Relaxed structures: Sc4AlInN6

In Sc4AlInN6, one Sc atom in 8 (site 1 of 2) was replaced by Ti, Zr or Cd. All runs used one cell of 24 atoms, in which the atoms and the lattice relaxed.

Ti substituting for Sc (site 1 of 2) in Sc4AlInN6 (C2/m), 1 in 8, relaxed in PBE:
24
Lattice="-6.319 -0.0004 0.0002 -3.1598 -5.4812 0.0141 1.5797 2.7213 7.6607" pbc="T T T"
Al -6.312 -5.477 0.016
Al -3.168 -5.477 0.025
N -4.743 -0.836 1.21
N -1.578 -0.783 1.238
N -6.272 -3.805 1.321
N -3.207 -3.806 1.32
Sc -6.323 -1.828 2.526
Sc -3.155 -1.827 2.524
Sc -4.738 0.893 2.533
Ti -1.58 0.897 2.585
N -4.741 -2.778 3.778
N -1.579 -2.722 3.812
N -3.117 -0.011 3.826
N -0.042 -0.012 3.823
Sc -6.319 -3.654 5.137
Sc -3.16 -3.654 5.128
Sc -4.739 -0.938 5.124
Sc -1.58 -0.937 5.13
N -4.747 1.003 6.39
N -1.572 1.016 6.407
N -6.312 -1.914 6.471
N -3.167 -1.921 6.459
In -3.16 -0.016 7.661
In 0 -0.016 7.667

Zr substituting for Sc (site 1 of 2) in Sc4AlInN6 (C2/m), 1 in 8, relaxed in PBE:
24
Lattice="-6.3708 0.0001 -0.0006 -3.1854 -5.5249 0.0126 1.5934 2.7445 7.7178" pbc="T T T"
N -4.781 -0.838 1.211
N -1.59 -0.844 1.23
N -6.369 -3.805 1.294
N -3.186 -3.806 1.295
Sc -6.372 -1.842 2.56
Sc -3.182 -1.843 2.56
Sc -4.777 0.9 2.561
Zr -1.592 0.9 2.569
N -4.778 -2.755 3.834
N -1.592 -2.744 3.847
N -6.38 -0.03 3.881
N -3.175 -0.03 3.881
Sc -6.38 -3.678 5.179
Sc -3.178 -3.675 5.189
Sc -1.593 -0.957 5.184
Sc -4.778 -0.944 5.17
N -4.779 1.026 6.442
N -1.59 1.033 6.449
N -6.368 -1.939 6.516
N -3.187 -1.937 6.519
Al -4.8 -2.787 7.704
In -3.184 -0.003 7.703
In 0 -0.013 7.715
Al -4.754 2.736 7.702

Cd substituting for Sc (site 1 of 2) in Sc4AlInN6 (C2/m), 1 in 8, spin-polarized, relaxed in PBE:
24
Lattice="-6.3889 -0.0006 0.0007 -3.1949 -5.5318 0.0155 1.5966 2.7449 7.7479" pbc="T T T"
Al -6.373 -5.524 0.02
In -4.791 -2.769 0.015
N -6.436 -3.808 1.226
N -3.145 -3.798 1.233
N -1.607 -0.865 1.15
N -4.783 -0.869 1.269
Sc -6.378 -1.822 2.579
Sc -3.204 -1.828 2.573
Sc -4.793 0.899 2.551
Cd -1.597 0.9 2.66
N -1.596 -2.749 3.834
N -4.795 -2.666 3.914
N -6.32 -0.087 3.975
N -3.262 -0.083 3.979
Sc -6.388 -3.691 5.197
Sc -3.198 -3.687 5.193
Sc -4.786 -0.949 5.217
Sc -1.605 -0.942 5.191
N -1.601 1.014 6.427
N -6.403 -1.965 6.546
N -3.178 -1.947 6.526
N -4.788 1.047 6.473
Al -1.621 -2.775 7.743
In -0.002 -0.017 7.696
